Relaxed structures: BaCaPb

Superlattices of BaCaPb and BaMgPb were built with (010) interfaces. Each has n planes of Ca and then n of Mg, and n was varied. Each stands free: its atoms and lattice relaxed, so the two kinds of layer share one in-plane lattice. The two pure crystals are given unstrained, in the same structure.

Ba2CaMgPb2 (Pmc21), 1 + 1 superlattice, relaxed in PBEsol (VASP):
{"group": "Pmc2_1", "cell": {"a": 5.161, "b": 9.396, "c": 8.632}, "sites": [["Ba", "2a", 0, 0.0577, 0.5156], ["Ba", "2b", 0.5, 0.4271, 0.4873], ["Ca", "2a", 0, 0.3199, 0.1432], ["Mg", "2b", 0.5, 0.185, 0.8587], ["Pb", "2a", 0, 0.3506, 0.7745], ["Pb", "2b", 0.5, 0.1329, 0.2207]]}

Ba2CaMgPb2 (P21/c), 2 + 2 superlattice, relaxed in PBEsol (VASP):
{"group": "P2_1/c", "cell": {"a": 10.449, "b": 9.302, "c": 8.607, "beta": 90.23}, "sites": [["Ba", "4e", 0.1362, 0.6905, 0.4885], ["Ba", "4e", 0.3845, 0.1871, 0.0129], ["Ca", "4e", 0.1258, 0.0784, 0.3507], ["Mg", "4e", 0.3761, 0.5633, 0.1469], ["Pb", "4e", 0.1316, 0.0971, 0.7235], ["Pb", "4e", 0.3789, 0.6104, 0.7854]]}

BaMgPb (Pnma), relaxed in PBEsol (VASP):
{"group": "Pnma", "cell": {"a": 8.524, "b": 5.123, "c": 8.874}, "sites": [["Ba", "4c", 0.0054, 0.25, 0.8063], ["Mg", "4c", 0.1549, 0.25, 0.4265], ["Pb", "4c", 0.2089, 0.75, 0.6023]]}
